Relaxed structures: CrTiHfN3

Films of CrTiHfN3 with (010) faces were cut to different thicknesses. Each has the bulk's composition, and bare surfaces. Indices refer to the conventional cell of the ordered crystal (Imm2). The in-plane lattice was held at the bulk's, and all atoms relaxed.

CrTiHfN3 (Imm2), spin-polarized, relaxed in r2SCAN (VASP):
{"group": "Imm2", "cell": {"a": 3.063, "b": 4.366, "c": 9.128}, "sites": [["Cr", "2a", 0, 0, 0.6694], ["Hf", "2a", 0, 0, 0.0034], ["N", "2b", 0, 0.5, 0.0025], ["N", "2b", 0, 0.5, 0.328], ["N", "2b", 0, 0.5, 0.6701], ["Ti", "2a", 0, 0, 0.3266]]}

The (010) surface of CrTiHfN3 (Imm2), 4.3 Å film, spin-polarized, relaxed in r2SCAN (VASP):
12
Lattice="9.1305 0 0 0 3.0632 0 0 0 15.1558" pbc="T T F"
N 2.988 0 6.284
N 6.123 0 6.515
Hf 4.534 1.532 6.475
N 0.016 0 6.603
Ti 1.536 1.532 6.599
Cr 7.63 1.532 6.575
Cr 3.065 0 8.581
Ti 6.101 0 8.557
N 1.558 1.532 8.641
N 4.582 1.532 8.553
Hf 9.099 0 8.68
N 7.553 1.532 8.872

The (010) surface of CrTiHfN3 (Imm2), 4.3 Å film, spin-polarized, relaxed in PBEsol (GPAW):
12
Lattice="9.0182 0 0 0 3.0427 0 0 0 15.1558" pbc="T T F"
N 2.93 0 6.298
Hf 4.511 1.521 6.443
N 6.109 0 6.513
N 8.993 0 6.613
Ti 1.481 1.521 6.609
Cr 7.54 1.521 6.718
Cr 3.031 0 8.438
Ti 5.99 0 8.547
N 4.484 1.521 8.543
N 1.6 1.521 8.643
Hf 0.002 0 8.713
N 7.44 1.521 8.858

The (010) surface of CrTiHfN3 (Imm2), 6.5 Å film, spin-polarized, relaxed in r2SCAN (VASP):
18
Lattice="9.1305 0 0 0 3.0632 0 0 0 17.3116" pbc="T T F"
N 0.061 0 6.446
N 6.088 0 6.449
Cr 7.646 1.532 6.429
N 3.009 0 6.455
Ti 1.502 1.532 6.639
Hf 4.573 1.532 6.582
Cr 2.996 0 8.656
Ti 6.198 0 8.656
Hf 9.023 0 8.656
N 1.564 1.532 8.656
N 4.518 1.532 8.656
N 7.551 1.532 8.656
Ti 1.502 1.532 10.672
Hf 4.573 1.532 10.73
N 0.061 0 10.866
N 3.009 0 10.857
N 6.088 0 10.863
Cr 7.646 1.532 10.883

The (010) surface of CrTiHfN3 (Imm2), 6.5 Å film, spin-polarized, relaxed in PBEsol (GPAW):
18
Lattice="9.0182 0 0 0 3.0427 0 0 0 17.3116" pbc="T T F"
N 0.008 0 6.442
N 2.946 0 6.444
N 6.081 0 6.467
Hf 4.519 1.521 6.592
Cr 7.552 1.521 6.565
Ti 1.48 1.521 6.657
Cr 2.946 0 8.656
Ti 6.093 0 8.656
Hf 8.956 0 8.656
N 1.576 1.521 8.656
N 4.464 1.521 8.656
N 7.449 1.521 8.656
Ti 1.48 1.521 10.654
Hf 4.519 1.521 10.719
Cr 7.552 1.521 10.747
N 6.081 0 10.845
N 0.008 0 10.87
N 2.946 0 10.868

The (010) surface of CrTiHfN3 (Imm2), 8.6 Å film, spin-polarized, relaxed in r2SCAN (VASP):
24
Lattice="9.1305 0 0 0 3.0632 0 0 0 19.4673" pbc="T T F"
N 3.025 0 6.407
N 0.049 0 6.486
N 6.118 0 6.494
Hf 4.592 1.532 6.549
Cr 7.65 1.532 6.458
Ti 1.513 1.532 6.623
Cr 2.982 0 8.589
N 1.556 1.532 8.63
N 4.516 1.532 8.588
Ti 6.178 0 8.741
Hf 9.045 0 8.678
N 7.56 1.532 8.738
N 2.995 0 10.729
Ti 1.613 1.532 10.726
N 6.122 0 10.837
Hf 4.479 1.532 10.789
N 9.081 0 10.88
Cr 7.547 1.532 10.879
Ti 6.078 0 12.844
Hf 0.027 0 12.919
Cr 3.085 0 13.009
N 1.553 1.532 12.974
N 4.614 1.532 12.981
N 7.59 1.532 13.06

The (010) surface of CrTiHfN3 (Imm2), 8.6 Å film, spin-polarized, relaxed in PBEsol (GPAW):
24
Lattice="9.0182 0 0 0 3.0427 0 0 0 19.4673" pbc="T T F"
N 2.946 0 6.394
N 0.007 0 6.494
N 6.096 0 6.488
Hf 4.533 1.521 6.524
Ti 1.467 1.521 6.636
Cr 7.563 1.521 6.608
Cr 2.941 0 8.555
N 1.575 1.521 8.646
N 4.474 1.521 8.571
Ti 6.085 0 8.672
Hf 8.969 0 8.718
N 7.452 1.521 8.74
N 2.943 0 10.727
Hf 4.46 1.521 10.749
N 6.084 0 10.822
Ti 1.576 1.521 10.795
N 8.983 0 10.897
Cr 7.45 1.521 10.913
Ti 5.976 0 12.832
Hf 0.024 0 12.943
Cr 3.054 0 12.859
N 1.587 1.521 12.98
N 4.517 1.521 12.974
N 7.455 1.521 13.073
